Relaxed structures: MoO3

Sheets with different numbers of (001) layers were taken from layered MoO3, stacked as in the bulk. Each sheet stands free in vacuum, and its atoms and in-plane lattice relaxed.

A sheet of MoO3 (P21/m), 3 layers, relaxed in rev-vdW-DF2 (VASP):
24
Lattice="3.6957 0 0 0 3.891 0 0 0 33.4018" pbc="T T F"
O 0.924 2.925 6.398
Mo 0.924 3.067 8.073
O 0.924 0.93 8.308
O 2.772 2.792 8.613
O 0.924 2.804 10.48
O 2.772 0.776 10.783
Mo 2.772 2.527 11.018
O 2.772 2.666 12.696
O 0.924 0.701 13.556
Mo 0.924 0.842 15.233
O 0.924 2.592 15.467
O 2.772 0.563 15.77
O 0.924 0.575 17.632
O 2.772 2.436 17.935
Mo 2.772 0.296 18.169
O 2.772 0.437 19.846
O 0.924 2.363 20.706
Mo 0.924 2.502 22.384
O 0.924 0.362 22.619
O 2.772 2.225 22.921
O 0.924 2.237 24.789
O 2.772 0.208 25.094
Mo 2.772 1.962 25.329
O 2.772 2.104 27.004
